Relaxed structures: In2TeS

Biaxial strain was applied to In2TeS in the (001) plane. Positive strain is tensile. Indices refer to the conventional cell of the ordered crystal (Ima2). On the tetragonal axes of the simpler crystal in which S and Te aren't told apart, (001) is of the type {100}. The atoms and the rest of the lattice relaxed, so that the only stress is the imposed one.

In2TeS (Ima2), unstable to distortion according to a learned potential, relaxed in r2SCAN (VASP):
{"group": "Ima2", "cell": {"a": 6.85, "b": 8.376, "c": 8.321}, "sites": [["In", "4a", 0, 0, 0.2482], ["In", "4a", 0, 0, 0.7364], ["S", "4b", 0.25, 0.1551, 0.5837], ["Te", "4b", 0.25, 0.6852, 0.4317]]}

In2TeS (Ima2), unstable to distortion according to a learned potential, relaxed in rev-vdW-DF2 (CP2K):
{"group": "Ima2", "cell": {"a": 6.901, "b": 8.319, "c": 8.291}, "sites": [["In", "4a", 0, 0, 0.2484], ["In", "4a", 0, 0, 0.7355], ["S", "4b", 0.25, 0.1602, 0.5804], ["Te", "4b", 0.25, 0.6883, 0.4357]]}

In2TeS (Ima2), -1.2% biaxial strain in the (001) plane, relaxed in r2SCAN (VASP):
{"group": "Ima2", "cell": {"a": 6.769, "b": 8.278, "c": 8.418}, "sites": [["In", "4a", 0, 0, 0.2425], ["In", "4a", 0, 0, 0.7379], ["S", "4b", 0.25, 0.1584, 0.5869], ["Te", "4b", 0.25, 0.6877, 0.4327]]}

In2TeS (Ima2), -1.2% biaxial strain in the (001) plane, relaxed in rev-vdW-DF2 (CP2K):
{"group": "Ima2", "cell": {"a": 6.818, "b": 8.216, "c": 8.376}, "sites": [["In", "4a", 0, 0, 0.2362], ["In", "4a", 0, 0, 0.7459], ["S", "4b", 0.25, 0.663, 0.5816], ["Te", "4b", 0.25, 0.1903, 0.4363]]}

In2TeS (Ima2), +1.2% biaxial strain in the (001) plane, relaxed in r2SCAN (VASP):
{"group": "Ima2", "cell": {"a": 6.933, "b": 8.48, "c": 8.24}, "sites": [["In", "4a", 0, 0, 0.2532], ["In", "4a", 0, 0, 0.7355], ["S", "4b", 0.25, 0.1511, 0.5807], ["Te", "4b", 0.25, 0.6828, 0.4306]]}

In2TeS (Ima2), +1.2% biaxial strain in the (001) plane, relaxed in rev-vdW-DF2 (CP2K):
{"group": "Ima2", "cell": {"a": 6.984, "b": 8.416, "c": 8.215}, "sites": [["In", "4a", 0, 0, 0.251], ["In", "4a", 0, 0, 0.7349], ["S", "4b", 0.25, 0.1573, 0.5791], ["Te", "4b", 0.25, 0.6863, 0.435]]}

In2TeS (Ima2), +2.4% biaxial strain in the (001) plane, relaxed in r2SCAN (VASP):
{"group": "Ima2", "cell": {"a": 7.015, "b": 8.58, "c": 8.18}, "sites": [["In", "4a", 0, 0, 0.2345], ["In", "4a", 0, 0, 0.7598], ["S", "4b", 0.25, 0.6466, 0.5769], ["Te", "4b", 0.25, 0.1805, 0.4287]]}

In2TeS (Ima2), +2.4% biaxial strain in the (001) plane, relaxed in rev-vdW-DF2 (CP2K):
{"group": "Ima2", "cell": {"a": 7.067, "b": 8.516, "c": 8.146}, "sites": [["In", "4a", 0, 0, 0.2532], ["In", "4a", 0, 0, 0.7346], ["S", "4b", 0.25, 0.1541, 0.578], ["Te", "4b", 0.25, 0.6844, 0.4342]]}

In2TeS (Ima2), +2.4% biaxial strain in the (001) plane, other dimensions held, relaxed in r2SCAN (VASP):
{"group": "Ima2", "cell": {"a": 7.015, "b": 8.58, "c": 8.318}, "sites": [["In", "4a", 0, 0, 0.2597], ["In", "4a", 0, 0, 0.7346], ["S", "4b", 0.25, 0.1457, 0.5789], ["Te", "4b", 0.25, 0.6802, 0.4268]]}

In2TeS (Ima2), +2.4% biaxial strain in the (001) plane, other dimensions held, relaxed in rev-vdW-DF2 (CP2K):
{"group": "Ima2", "cell": {"a": 7.067, "b": 8.516, "c": 8.291}, "sites": [["In", "4a", 0, 0, 0.2348], ["In", "4a", 0, 0, 0.753], ["S", "4b", 0.25, 0.6532, 0.5799], ["Te", "4b", 0.25, 0.184, 0.4323]]}
